Computed properties of Re3Si (Pm-3n)

Re3Si was modelled from Mo3Si (Pm-3n) by replacing Mo by Re.

How was it computed?
The geometry is from PBEsol (our DFT code, 420 eV cutoff) under symmetry constraints. Values from the machine-learned potential MACE-MPA-0 and BLYP (VASP) follow a separate relaxation.

Computing times, on virtual CPUs of a shared Intel Xeon (Granite Rapids) server
Method | k-points | One run
PBEsol (our DFT code) | 7×7×7 | 15 s on 1 CPU
BLYP (VASP) | 7×7×7 | not given
r2SCAN (VASP) | 7×7×7 | not given
MACE-MPA-0 | n/a | under 1 s on 1 CPU
One run is the wall time to compute the 8-atom cell from scratch, at fixed geometry with those k-points, plus any analysis of its bands, orbitals and charges, which differs between methods.

A machine-learned potential finds that this structure, once disturbed, distorts and gains at least 161 meV per atom. The density of states is a broadened average over interpolated bands, and can be 20% or more from the value at the Fermi level itself. PBEsol: This metal's shear constants change too much with the k-mesh or smearing to give.

What does the calculation predict?
Property | PBEsol | MACE-MPA-0 | BLYP
Formation energy (eV/atom) | 0.217 | 0.257 | 0.394
Volume per atom (Å³) | 14.06 | 14.16 | 15.11
Density of states at E_F (states/eV per atom) | 0.87 | n/a | 0.97

It has no band gap in PBEsol, and the states at the Fermi level are mainly Re d.

What is known of its stability?
At 0 K, PBEsol finds it unstable, with imaginary vibration at the zone centre (down to 57i cm⁻¹). In PBEsol it is unstable against its elements.

Where are the atoms?
The crystal is cubic (Pm-3n). Its primitive cell in extended XYZ format, in Å:
8
Lattice="4.8273 0 0 0 4.8273 0 0 0 4.8273" pbc="T T T"
Si 2.414 2.414 2.414
Si 0 0 0
Re 0 2.414 1.207
Re 0 2.414 3.62
Re 2.414 3.62 0
Re 2.414 1.207 0
Re 3.62 0 2.414
Re 1.207 0 2.414